Relaxed structures: TiSnS3Se

In TiSnS3Se, one Se atom in 6 was replaced by As, Sb or Te. All runs used one cell of 36 atoms, in which the atoms and the lattice relaxed.

TiSnS3Se (Imm2), relaxed in PBEsol:
{"group": "Imm2", "cell": {"a": 6.768, "b": 7.578, "c": 10.411}, "sites": [["S", "4c", 0.2401, 0, 0.8678], ["S", "4d", 0, 0.2244, 0.6219], ["S", "4d", 0, 0.2736, 0.1213], ["Se", "4c", 0.2152, 0.5, 0.8816], ["Sn", "4d", 0, 0.2513, 0.3687], ["Ti", "4c", 0.2477, 0, 0.6387]]}

TiSnS3Se (Imm2), relaxed in HSE06:
{"group": "Imm2", "cell": {"a": 7.019, "b": 7.503, "c": 10.405}, "sites": [["S", "4c", 0.2472, 0.5, 0.6316], ["S", "4d", 0, 0.2231, 0.3753], ["S", "4d", 0, 0.276, 0.877], ["Se", "4c", 0.2339, 0.5, 0.1211], ["Sn", "4d", 0, 0.2494, 0.6295], ["Ti", "4c", 0.2479, 0, 0.3656]]}

TiSnS3Se (Imm2), relaxed in HISS:
{"group": "Imm2", "cell": {"a": 7.009, "b": 7.447, "c": 10.329}, "sites": [["S", "4c", 0.2463, 0.5, 0.3684], ["S", "4d", 0, 0.2243, 0.6249], ["S", "4d", 0, 0.2753, 0.1241], ["Se", "4c", 0.2363, 0.5, 0.8778], ["Sn", "4d", 0, 0.2508, 0.3727], ["Ti", "4c", 0.2492, 0, 0.6321]]}

As substituting for Se in TiSnS3Se (Imm2), 1 in 6, relaxed in r2SCAN:
36
Lattice="0 -7.6653 0 0.0071 0 10.6062 -10.281 -3.8327 -5.31" pbc="T T T"
Se -8.724 -7.665 -4.03
S -8.574 -3.833 -4.039
Ti -8.634 -3.833 -1.639
Ti -5.173 -3.833 -1.534
S -6.888 -9.77 -1.436
S -6.888 -5.56 -1.436
S -10.262 -9.803 -1.271
S -10.262 -5.527 -1.271
S -3.48 -5.528 -1.228
S -3.48 -2.138 -1.228
As -8.188 -3.833 1.012
Se -5.649 -3.833 1.191
Se -1.719 -3.833 1.318
S -1.71 -7.665 1.435
Sn -3.487 -5.822 1.378
Sn -3.487 -1.844 1.378
Sn -10.146 -9.565 1.477
S -8.439 -7.665 1.514
S -5.224 -7.665 1.467
Sn -10.146 -5.766 1.477
Ti -8.537 -7.665 3.938
Ti -1.67 -7.665 3.879
S -6.847 -9.384 4.02
Ti -5.108 -7.665 3.964
S -6.847 -5.947 4.02
S -3.426 -5.939 3.973
S -3.426 -1.726 3.973
Sn -6.837 -9.581 6.622
Se -4.945 -7.665 6.571
Se -1.719 -7.665 6.59
Sn -6.837 -5.749 6.622
S -5.076 -3.833 6.684
S -1.639 -3.833 6.757
Ti -1.718 -3.833 9.16
S -0.01 -5.543 9.358
S -0.01 -2.122 9.358

As substituting for Se in TiSnS3Se (Imm2), 1 in 6, relaxed in PBEsol:
36
Lattice="0 -7.6373 0 0.0063 0 10.5092 -10.0818 -3.8186 -5.2607" pbc="T T T"
Se -8.615 -7.637 -4.002
S -8.445 -3.819 -4.038
Ti -8.494 -3.819 -1.679
Ti -5.076 -3.819 -1.525
S -6.759 -9.744 -1.367
S -6.759 -5.531 -1.367
S -10.061 -9.769 -1.253
S -10.061 -5.505 -1.253
S -3.393 -5.509 -1.233
S -3.393 -2.128 -1.233
As -8.025 -3.819 0.955
Se -5.507 -3.819 1.2
Se -1.537 -3.819 1.291
S -5.143 -7.637 1.449
S -1.633 -7.637 1.421
Sn -3.393 -5.771 1.402
Sn -3.393 -1.867 1.402
Sn -9.975 -9.542 1.475
S -8.246 -7.637 1.488
Sn -9.975 -5.733 1.475
Ti -1.685 -7.637 3.82
Ti -8.414 -7.637 3.854
Ti -5.057 -7.637 3.86
S -6.71 -9.352 3.972
S -6.71 -5.923 3.972
S -3.352 -5.91 3.986
S -3.352 -1.727 3.986
Se -4.784 -7.637 6.506
Se -1.802 -7.637 6.504
Sn -6.694 -9.547 6.579
Sn -6.694 -5.727 6.579
S -4.938 -3.819 6.62
S -1.646 -3.819 6.691
Ti -1.721 -3.819 9.068
S -0.001 -5.535 9.303
S -0.001 -2.102 9.303

As substituting for Se in TiSnS3Se (Imm2), 1 in 6, relaxed in HSE06:
36
Lattice="0 -7.6808 0 0.0148 0 10.6074 -10.2362 -3.8404 -5.318" pbc="T T T"
S -8.521 -3.84 -4.055
Se -8.679 -7.681 -4.048
Ti -8.597 -3.84 -1.66
S -6.869 -9.8 -1.456
S -6.869 -5.562 -1.456
Ti -5.165 -3.84 -1.526
S -10.22 -9.835 -1.292
S -10.22 -5.526 -1.292
S -3.476 -5.528 -1.224
S -3.476 -2.153 -1.224
As -8.155 -3.84 0.971
Se -5.661 -3.84 1.165
Se -1.741 -3.84 1.309
S -1.703 -7.681 1.436
Sn -3.468 -5.85 1.366
Sn -3.468 -1.831 1.366
Sn -10.088 -9.583 1.503
S -8.4 -7.681 1.53
S -5.194 -7.681 1.472
Sn -10.088 -5.779 1.503
Ti -8.47 -7.681 3.945
Ti -1.632 -7.681 3.886
S -6.809 -9.392 4.015
Ti -5.052 -7.681 3.972
S -6.809 -5.97 4.015
S -3.408 -5.962 3.96
S -3.408 -1.718 3.96
Sn -6.799 -9.6 6.613
Se -4.919 -7.681 6.559
Se -1.684 -7.681 6.573
Sn -6.799 -5.761 6.613
S -5.053 -3.84 6.7
S -1.615 -3.84 6.78
Ti -1.699 -3.84 9.167
S -0.006 -5.54 9.372
S -0.006 -2.141 9.372

As substituting for Se in TiSnS3Se (Imm2), 1 in 6, relaxed in HISS:
36
Lattice="0 -7.6238 0 0.0208 0 10.5111 -10.237 -3.8119 -5.2756" pbc="T T T"
Se -8.656 -7.624 -4.001
S -8.509 -3.812 -4.017
Ti -8.602 -3.812 -1.613
S -6.866 -9.717 -1.455
S -6.866 -5.53 -1.455
Ti -5.191 -3.812 -1.478
S -10.221 -9.748 -1.29
S -10.221 -5.499 -1.29
S -3.475 -5.494 -1.217
S -3.475 -2.129 -1.217
As -8.158 -3.812 1.002
Se -5.683 -3.812 1.163
Sn -3.445 -5.823 1.342
Se -1.765 -3.812 1.303
Sn -3.445 -1.8 1.342
Sn -10.07 -9.495 1.439
S -5.169 -7.624 1.44
S -1.69 -7.624 1.417
Sn -10.07 -5.752 1.439
S -8.397 -7.624 1.495
Ti -8.501 -7.624 3.934
Ti -5.077 -7.624 3.944
Ti -1.655 -7.624 3.881
S -3.405 -5.918 3.915
S -3.405 -1.706 3.915
S -6.805 -9.327 3.97
S -6.805 -5.921 3.97
Sn -6.789 -9.538 6.537
Se -4.936 -7.624 6.505
Se -1.635 -7.624 6.533
Sn -6.789 -5.709 6.537
S -5.058 -3.812 6.639
S -1.598 -3.812 6.705
Ti -1.703 -3.812 9.096
S 0.003 -5.502 9.266
S 0.003 -2.122 9.266

Sb substituting for Se in TiSnS3Se (Imm2), 1 in 6, relaxed in r2SCAN:
36
Lattice="0 -7.7446 0 -0.037 0 10.5676 -10.352 -3.8723 -5.2484" pbc="T T T"
S -8.598 -3.872 -4.051
Se -8.747 -7.745 -3.971
Ti -8.73 -3.872 -1.688
Ti -5.182 -3.872 -1.534
S -6.951 -9.915 -1.404
S -6.951 -5.574 -1.404
S -10.348 -9.931 -1.22
S -10.348 -5.558 -1.22
S -3.503 -5.576 -1.219
S -3.503 -2.168 -1.219
Sb -8.196 -3.872 1.129
Se -5.517 -3.872 1.224
Se -1.744 -3.872 1.341
S -1.725 -7.745 1.444
Sn -3.492 -5.898 1.378
Sn -3.492 -1.847 1.378
Sn -10.355 -9.616 1.529
S -5.252 -7.745 1.456
Sn -10.355 -5.873 1.529
S -8.577 -7.745 1.567
Ti -5.173 -7.745 3.942
Ti -1.705 -7.745 3.91
S -6.934 -9.459 4.017
Ti -8.643 -7.745 3.955
S -6.934 -6.03 4.017
S -3.475 -6.022 3.962
S -3.475 -1.723 3.962
Sn -6.91 -9.665 6.617
Se -5.012 -7.745 6.56
Se -1.809 -7.745 6.57
Sn -6.91 -5.825 6.617
S -5.16 -3.872 6.669
S -1.752 -3.872 6.745
Ti -1.758 -3.872 9.195
S -0.068 -5.574 9.357
S -0.068 -2.171 9.357

Sb substituting for Se in TiSnS3Se (Imm2), 1 in 6, relaxed in PBEsol:
36
Lattice="0 -7.7301 0 -0.0275 0 10.4333 -10.161 -3.8651 -5.1903" pbc="T T T"
S -8.486 -3.865 -4.034
Se -8.656 -7.73 -3.927
Ti -8.594 -3.865 -1.72
Ti -5.076 -3.865 -1.504
S -6.847 -9.923 -1.305
S -6.847 -5.538 -1.305
S -10.158 -9.917 -1.212
S -3.422 -5.568 -1.235
S -10.158 -5.544 -1.212
S -3.422 -2.162 -1.235
Sb -7.991 -3.865 1.123
Se -5.351 -3.865 1.224
Se -1.571 -3.865 1.305
S -5.164 -7.73 1.424
S -1.617 -7.73 1.421
Sn -3.374 -5.873 1.38
Sn -3.374 -1.857 1.38
S -8.387 -7.73 1.513
Ti -5.12 -7.73 3.824
Ti -1.725 -7.73 3.837
S -6.803 -9.445 3.941
Ti -8.517 -7.73 3.868
S -6.803 -6.015 3.941
S -3.405 -6.007 3.951
S -3.405 -1.723 3.951
Se -4.836 -7.73 6.465
Se -1.879 -7.73 6.48
Sn -6.771 -9.643 6.55
Sn -6.771 -5.818 6.55
S -5.03 -3.865 6.588
S -1.774 -3.865 6.641
Sn -0.026 -5.733 6.668
Sn -0.026 -1.997 6.668
Ti -1.74 -3.865 9.054
S -0.053 -5.573 9.252
S -0.053 -2.157 9.252

Sb substituting for Se in TiSnS3Se (Imm2), 1 in 6, relaxed in HSE06:
36
Lattice="0 -7.7467 0 -0.0384 0 10.6018 -10.2978 -3.8733 -5.2637" pbc="T T T"
S -8.532 -3.873 -4.076
Se -8.692 -7.747 -3.998
Ti -8.689 -3.873 -1.71
Ti -5.176 -3.873 -1.536
S -6.919 -9.92 -1.436
S -6.919 -5.573 -1.436
S -10.296 -9.947 -1.237
S -3.494 -5.568 -1.211
S -10.296 -5.546 -1.237
S -3.494 -2.179 -1.211
Sb -8.187 -3.873 1.064
Se -5.521 -3.873 1.195
Se -1.769 -3.873 1.335
Sn -3.485 -5.909 1.381
Sn -3.485 -1.838 1.381
S -5.23 -7.747 1.472
S -1.73 -7.747 1.45
Sn -10.292 -9.629 1.609
S -8.536 -7.747 1.61
Sn -10.292 -5.865 1.609
Ti -1.65 -7.747 3.918
S -6.893 -9.454 4.034
Ti -8.57 -7.747 3.981
Ti -5.11 -7.747 3.964
S -6.893 -6.039 4.034
S -3.457 -6.031 3.961
S -3.457 -1.716 3.961
Sn -6.87 -9.668 6.626
Se -4.989 -7.747 6.563
Se -1.786 -7.747 6.563
Sn -6.87 -5.825 6.626
S -5.131 -3.873 6.707
S -1.729 -3.873 6.802
Ti -1.763 -3.873 9.23
S -0.073 -5.564 9.415
S -0.073 -2.183 9.415

Sb substituting for Se in TiSnS3Se (Imm2), 1 in 6, relaxed in HISS:
36
Lattice="0 -7.69 0 -0.0351 0 10.4969 -10.2881 -3.845 -5.2149" pbc="T T T"
S -8.51 -3.845 -4.022
Se -8.66 -7.69 -3.944
Ti -8.675 -3.845 -1.639
Ti -5.191 -3.845 -1.492
S -6.901 -9.837 -1.421
S -6.901 -5.543 -1.421
S -10.293 -9.861 -1.24
S -10.293 -5.519 -1.24
S -3.486 -5.536 -1.207
S -3.486 -2.154 -1.207
Sb -8.173 -3.845 1.129
Se -5.514 -3.845 1.205
Sn -3.476 -5.874 1.349
Se -1.793 -3.845 1.333
Sn -3.476 -1.816 1.349
S -5.209 -7.69 1.432
S -1.732 -7.69 1.419
Sn -10.264 -9.544 1.543
Sn -10.264 -5.836 1.543
S -8.532 -7.69 1.572
Ti -5.128 -7.69 3.928
Ti -1.665 -7.69 3.894
S -3.456 -5.987 3.909
S -3.456 -1.703 3.909
S -6.887 -9.388 3.987
Ti -8.594 -7.69 3.963
S -6.887 -5.992 3.987
Se -5.003 -7.69 6.502
Se -1.744 -7.69 6.512
Sn -6.859 -9.609 6.555
Sn -6.859 -5.771 6.555
S -5.131 -3.845 6.64
S -1.71 -3.845 6.719
Ti -1.761 -3.845 9.153
S -0.067 -5.525 9.303
S -0.067 -2.164 9.303

Te substituting for Se in TiSnS3Se (Imm2), 1 in 6, relaxed in r2SCAN:
36
Lattice="0 -7.596 0 -0.0351 0 10.4475 -10.5559 -3.798 -5.1904" pbc="T T T"
Se -8.881 -7.596 -3.914
S -8.75 -3.798 -3.879
Ti -8.918 -3.798 -1.496
Ti -5.348 -3.798 -1.414
S -10.551 -9.71 -1.262
S -7.029 -9.698 -1.292
S -10.551 -5.482 -1.262
S -7.029 -5.494 -1.292
S -3.507 -5.493 -1.288
S -3.507 -2.103 -1.288
Se -5.354 -3.798 1.255
Se -1.64 -3.798 1.287
S -5.273 -7.596 1.383
S -1.766 -7.596 1.392
Sn -3.487 -5.721 1.356
Te -8.535 -3.798 1.423
Sn -3.487 -1.875 1.356
S -8.819 -7.596 1.451
Ti -5.416 -7.596 3.792
Ti -8.955 -7.596 3.887
Ti -1.867 -7.596 3.906
S -3.529 -5.889 3.933
S -3.529 -1.707 3.933
S -7.054 -9.285 3.955
S -7.054 -5.907 3.955
Se -5.158 -7.596 6.5
Se -1.907 -7.596 6.492
Sn -7.025 -9.482 6.579
Sn -7.025 -5.71 6.579
Sn -0.038 -5.654 6.568
S -5.294 -3.798 6.6
S -1.782 -3.798 6.598
Sn -0.038 -1.942 6.568
Ti -1.893 -3.798 9.083
S -0.043 -5.493 9.188
S -0.043 -2.103 9.188

Te substituting for Se in TiSnS3Se (Imm2), 1 in 6, relaxed in PBEsol:
36
Lattice="0 -7.6814 0 -0.023 0 10.4562 -10.1424 -3.8407 -5.2055" pbc="T T T"
Se -8.67 -7.681 -3.968
S -8.504 -3.841 -3.886
Ti -8.485 -3.841 -1.53
Ti -5.04 -3.841 -1.507
S -6.767 -9.816 -1.293
S -6.767 -5.547 -1.293
S -10.141 -9.834 -1.228
S -10.141 -5.529 -1.228
S -3.393 -5.541 -1.248
S -3.393 -2.14 -1.248
Se -5.307 -3.841 1.197
Se -1.501 -3.841 1.267
S -8.418 -7.681 1.447
S -5.152 -7.681 1.39
S -1.607 -7.681 1.407
Sn -3.361 -5.814 1.384
Te -8.033 -3.841 1.388
Sn -3.361 -1.867 1.384
Ti -8.485 -7.681 3.826
Ti -5.125 -7.681 3.766
Ti -1.7 -7.681 3.808
S -3.398 -5.964 3.949
S -3.398 -1.718 3.949
S -6.786 -9.379 3.97
S -6.786 -5.984 3.97
Se -4.829 -7.681 6.452
Se -1.957 -7.681 6.474
Sn -6.772 -9.6 6.606
Sn -6.772 -5.762 6.606
Sn -0.072 -5.694 6.607
S -5.022 -3.841 6.588
S -1.826 -3.841 6.638
Sn -0.072 -1.988 6.607
Ti -1.715 -3.841 9.049
S -0.04 -5.556 9.209
S -0.04 -2.126 9.209

Te substituting for Se in TiSnS3Se (Imm2), 1 in 6, relaxed in HSE06:
36
Lattice="0 -7.5672 0 -0.0347 0 10.4374 -10.539 -3.7836 -5.1857" pbc="T T T"
Se -8.859 -7.567 -3.92
S -8.724 -3.784 -3.87
Ti -8.897 -3.784 -1.484
Ti -5.334 -3.784 -1.409
S -10.537 -9.682 -1.267
S -7.02 -9.668 -1.293
S -10.537 -5.453 -1.267
S -7.02 -5.466 -1.293
S -3.504 -5.467 -1.29
S -3.504 -2.101 -1.29
Se -5.332 -3.784 1.249
Se -1.641 -3.784 1.279
S -5.252 -7.567 1.388
S -1.775 -7.567 1.392
Sn -3.485 -5.694 1.358
Te -8.539 -3.784 1.407
Sn -3.485 -1.873 1.358
S -8.82 -7.567 1.452
Ti -5.391 -7.567 3.801
S -7.045 -9.243 3.947
Ti -8.923 -7.567 3.87
Ti -1.838 -7.567 3.889
S -7.045 -5.891 3.947
S -3.522 -5.875 3.927
S -3.522 -1.692 3.927
Se -5.159 -7.567 6.483
Se -1.908 -7.567 6.472
Sn -7.017 -9.444 6.571
Sn -7.017 -5.691 6.571
Sn -0.046 -5.644 6.579
S -5.298 -3.784 6.6
S -1.767 -3.784 6.602
Sn -0.046 -1.923 6.579
Ti -1.886 -3.784 9.087
S -0.045 -5.464 9.184
S -0.045 -2.104 9.184

Te substituting for Se in TiSnS3Se (Imm2), 1 in 6, relaxed in HISS:
36
Lattice="0 -7.5112 0 -0.0329 0 10.355 -10.5311 -3.7556 -5.1466" pbc="T T T"
Se -8.854 -7.511 -3.882
S -8.728 -3.756 -3.846
Ti -8.808 -3.756 -1.451
Ti -5.247 -3.756 -1.387
S -7.028 -9.601 -1.292
S -7.028 -5.422 -1.292
S -3.51 -5.429 -1.279
S -3.51 -2.082 -1.279
Sn -3.507 -5.656 1.327
Se -5.328 -3.756 1.255
Se -1.669 -3.756 1.29
Sn -3.507 -1.855 1.327
S -8.842 -7.511 1.427
S -5.253 -7.511 1.369
S -1.8 -7.511 1.374
Te -8.574 -3.756 1.41
Ti -8.827 -7.511 3.836
Ti -5.298 -7.511 3.8
S -7.05 -9.175 3.916
Ti -1.766 -7.511 3.852
S -0.015 -5.85 3.884
S -7.05 -5.848 3.916
S -3.534 -5.834 3.885
S -3.534 -1.677 3.885
S -0.015 -1.661 3.884
Se -5.187 -7.511 6.445
Se -1.908 -7.511 6.431
Sn -7.034 -9.38 6.512
Sn -7.034 -5.642 6.512
Sn -0.069 -5.602 6.508
S -5.323 -3.756 6.544
S -1.766 -3.756 6.548
Sn -0.069 -1.909 6.508
Ti -1.782 -3.756 9.05
S -0.051 -5.419 9.104
S -0.051 -2.092 9.104
